Relaxed structures: BaFe2As2

In BaFe2As2, one Ba atom in 5 was replaced by Ca or La. All runs used one cell of 25 atoms, in which the atoms and the lattice relaxed.

BaFe2As2 (I4/mmm), relaxed in r2SCAN (VASP):
{"group": "I4/mmm", "cell": {"a": 3.924, "c": 12.66}, "sites": [["As", "4e", 0, 0, 0.3443], ["Ba", "2a", 0, 0, 0], ["Fe", "4d", 0, 0.5, 0.25]]}

Ca substituting for Ba in BaFe2As2 (I4/mmm), 1 in 5, relaxed in r2SCAN (VASP):
{"group": "I4/m", "cell": {"a": 8.768, "c": 12.392}, "sites": [["As", "4e", 0, 0, 0.3453], ["As", "16i", 0.0994, 0.7014, 0.1535], ["Ba", "8h", 0.1018, 0.6998, 0.5], ["Ca", "2a", 0, 0, 0], ["Fe", "4d", 0, 0.5, 0.25], ["Fe", "16i", 0.1002, 0.2, 0.2498]]}

Ca substituting for Ba in BaFe2As2 (I4/mmm), 1 in 5, relaxed in PBEsol (VASP):
{"group": "I4/m", "cell": {"a": 8.748, "c": 12.035}, "sites": [["As", "4e", 0, 0, 0.3475], ["As", "16i", 0.0997, 0.701, 0.1508], ["Ba", "8h", 0.1013, 0.7002, 0.5], ["Ca", "2a", 0, 0, 0], ["Fe", "4d", 0, 0.5, 0.25], ["Fe", "16i", 0.1002, 0.2, 0.2493]]}

La substituting for Ba in BaFe2As2 (I4/mmm), 1 in 5, relaxed in r2SCAN (VASP):
{"group": "I4/m", "cell": {"a": 8.799, "c": 12.292}, "sites": [["As", "4e", 0, 0, 0.3445], ["As", "16i", 0.0993, 0.7017, 0.1535], ["Ba", "8h", 0.0984, 0.7012, 0.5], ["Fe", "4d", 0, 0.5, 0.25], ["Fe", "16i", 0.1003, 0.2001, 0.249], ["La", "2a", 0, 0, 0]]}

La substituting for Ba in BaFe2As2 (I4/mmm), 1 in 5, relaxed in PBEsol (VASP):
{"group": "I4/m", "cell": {"a": 8.762, "c": 11.986}, "sites": [["As", "4e", 0, 0, 0.347], ["As", "16i", 0.0994, 0.7014, 0.1506], ["Ba", "8h", 0.0988, 0.7014, 0.5], ["Fe", "4d", 0, 0.5, 0.25], ["Fe", "16i", 0.1003, 0.2002, 0.2488], ["La", "2a", 0, 0, 0]]}
